Crystal record: Ca2O2BrCl2 (C2/m)

Ca2O2BrCl2 was derived from Ca2O2Cl3 (C2/m) by replacing 33.3% of the Cl by Br in an ordered pattern.

How was it computed?
We optimised the atoms and lattice with plane-wave r2SCAN in our DFT code, keeping the symmetry. For comparison we relaxed it with the hybrid HSE06 (our DFT code) and PBEsol (our DFT code).

Computing times, on virtual CPUs of a shared AMD EPYC server
Method | k-points | One run
r2SCAN (our DFT code) | 11×11×7 | 2.3 min on 1 CPU
r2SCAN (VASP) | 11×11×7 | not given
PBEsol (our DFT code) | 11×11×7 | 93 s on 1 CPU
r2SCAN+rVV10 (our DFT code) | 11×11×7 | 94 s on 1 CPU
OFR2 (VASP) | 11×11×7 | not given
HSE06 (our DFT code) | 9×9×6 | 40 s on 8 CPUs
One run is the wall time to compute the 7-atom cell from scratch, at fixed geometry with those k-points, plus any analysis of its bands, orbitals and charges, which differs between methods.

The cell's proportions changed by 27% as it relaxed. The formation energy's elemental references include the Br2 molecule. HSE06 tends to make a metal's bands too wide and its moments too large, so a GGA is often nearer to measurement. The density of states is a broadened average over interpolated bands, and can be 20% or more from the value at the Fermi level itself.

What does the calculation predict?
Formation energy (eV/atom): r2SCAN gives −2.045, HSE06 gives −1.818, PBEsol gives −1.899
Volume per atom (Å³): r2SCAN gives 21.56, HSE06 gives 21.99, PBEsol gives 20.89
Bulk modulus (GPa): PBEsol gives 35
Density of states within 0.4 eV of E_F (states/eV per atom): r2SCAN gives 0.34, HSE06 gives 0.32, PBEsol gives 0.33
Shear modulus (GPa): PBEsol gives 14

It has no band gap in r2SCAN, and the states at the Fermi level are mainly O p. It has none in HSE06 either. The hybrid HSE06 in the program VASP has no result, as it failed a test of convergence. The machine-learned potential SevenNet-l3i5 has no result, as it relaxes the crystal to another structure.

What is known of its stability?
At 0 K, r2SCAN finds no imaginary vibration at the zone centre.

Where are the atoms?
data_Ca2O2BrCl2
_symmetry_space_group_name_H-M 'C2/m'
_symmetry_Int_Tables_number 12
_cell_length_a 12.84
_cell_length_b 4.309
_cell_length_c 5.462
_cell_angle_alpha 90
_cell_angle_beta 92.39
_cell_angle_gamma 90
loop_
_atom_site_label
_atom_site_fract_x
_atom_site_fract_y
_atom_site_fract_z
O1 0 0.342 0
Br1 0 0 0.5
Cl1 0.2725 0 0.2477
Ca1 0.6359 0 0.2551